Crystal record: CePd2Al8 (C2/m)

The starting structure is a calculated one from the Open Quantum Materials Database.

We optimised the atoms and lattice with plane-wave PBEsol in VASP, keeping the symmetry. We then ran MGGAC (VASP) and rVV10 (our DFT code) on the result. For comparison we relaxed it with the machine-learned potential PET-OMat-S.

Computing times, on virtual CPUs of a shared AMD EPYC server
Method | k-points | One run
PBEsol (VASP) | 7×7×4 | not given
rVV10 (our DFT code) | 7×7×4 | 4.7 min on 1 CPU
MGGAC (VASP) | 7×7×4 | not given
PET-OMat-S | n/a | under 1 s on 1 CPU
One run is the wall time to compute the 11-atom cell from scratch, at fixed geometry with those k-points, plus any analysis of its bands, orbitals and charges, which differs between methods.

MGGAC is a meta-GGA whose exchange comes from a model hole and depends on the kinetic energy density alone. The density of states is a broadened average over interpolated bands, and can be 20% or more from the value at the Fermi level itself. The spins were started parallel, and another order may lie lower.

data_CePd2Al8
_symmetry_space_group_name_H-M 'C2/m'
_symmetry_Int_Tables_number 12
_cell_length_a 11.434
_cell_length_b 4.403
_cell_length_c 9.029
_cell_angle_alpha 90
_cell_angle_beta 122.9
_cell_angle_gamma 90
loop_
_atom_site_label
_atom_site_fract_x
_atom_site_fract_y
_atom_site_fract_z
Al1 0.0686 0 0.4131
Al2 0.2957 0 0.3686
Al3 0.3417 0 0.1011
Al4 0.6214 0 0.291
Pd1 0.1909 0 0.7685
Ce1 0 0 0

Property | Method and value
Formation energy (eV/atom) | PBEsol gives −0.532, PET-OMat-S gives −0.545
Spin moment per atom (μB) | PBEsol gives 0.05, MGGAC gives 0.09, rVV10 gives 0.07
Volume per atom (Å³) | PBEsol gives 17.35, PET-OMat-S gives 17.84
Bulk modulus (GPa) | PET-OMat-S gives 92
Density of states within 0.4 eV of E_F (states/eV per atom) | PBEsol gives 1.03, MGGAC gives 0.23, rVV10 gives 0.72

It has no band gap in PBEsol, and the states at the Fermi level are mainly Ce f. r2SCAN in our DFT code has no result, as it didn't converge within the allowed steps. The hybrid HSE06 in our DFT code has no result, as its electronic state failed the program's own checks.

At 0 K, PET-OMat-S finds no imaginary vibration in a supercell of 44 atoms.